Trigonal RbCdInBr6 from first principles

The starting structure is a calculated one from the Alexandria database (agm005084288).

How was it computed?
VASP relaxed the cell in r2SCAN, with PBE PAW potentials (Br, Rb_sv, Cd, In_d), a 450 eV cutoff, Gaussian smearing of 0.02 eV. A copy was also relaxed with the hybrid HSE06 (VASP) and PBEsol (VASP).

Computing times, on virtual CPUs of a shared Intel Xeon server
Method | k-points | One run
r2SCAN (VASP) | 4×4×3 | not given
r2SCAN (GPAW) | 4×4×3 | 5 min on 2 CPUs
PBEsol (VASP) | 4×4×3 | not given
LAK (VASP) | 4×4×3 | not given
MGGAC (VASP) | 4×4×3 | not given
DD-RSH-CAM (VASP) | 2×2×2 | not given
HSE06 (VASP) | 2×2×2 | not given
One run is the wall time to compute the 9-atom cell from scratch, at fixed geometry with those k-points, plus any analysis of its bands, orbitals and charges, which differs between methods. One run of DD-RSH-CAM (VASP) leaves out the run for its permittivity. Semilocal runs correct the energies, forces and stresses of HSE06 (VASP) for a coarse k-mesh, and a single run's time leaves them out.

The formation energy's elemental references include the Br2 molecule. The HSE06 k-mesh is coarse, which can put its gap about 0.05 eV off.

Where are the atoms?
data_RbCdInBr6
_symmetry_space_group_name_H-M 'P312'
_symmetry_Int_Tables_number 149
_cell_length_a 7.077
_cell_length_b 7.077
_cell_length_c 7.653
_cell_angle_alpha 90
_cell_angle_beta 90
_cell_angle_gamma 120
loop_
_atom_site_label
_atom_site_fract_x
_atom_site_fract_y
_atom_site_fract_z
Br1 0.6373 0.0094 0.2945
Rb1 0 0 0
Cd1 0.3333 0.6667 0.5
In1 0.6667 0.3333 0.5

What is known of its stability?
At 0 K, PBEsol finds no imaginary vibration at the zone centre, though local-orbital LDA in the program SIESTA finds a vibration that is very soft or unstable.

What does the calculation predict?
Property | r2SCAN | HSE06 | PBEsol
Band gap (eV) | 3.23 | 3.89 | 2.67
Formation energy (eV/atom) | −1.382 | −1.256 | −1.196
Volume per atom (Å³) | 36.88 | 37.59 | 36.08
Mean static permittivity | n/a | n/a | 7.4
Bulk modulus (GPa) | 14 | n/a | 13

In r2SCAN the gap is nearly direct; the valence edge is mainly Br p; the conduction edge is mainly In s and Br p. Local-orbital LDA in the program SIESTA disagrees on the volume per atom, giving 31.51 Å³. The hybrid DD-RSH-CAM in the program VASP disagrees on the band gap, giving 5.39 eV.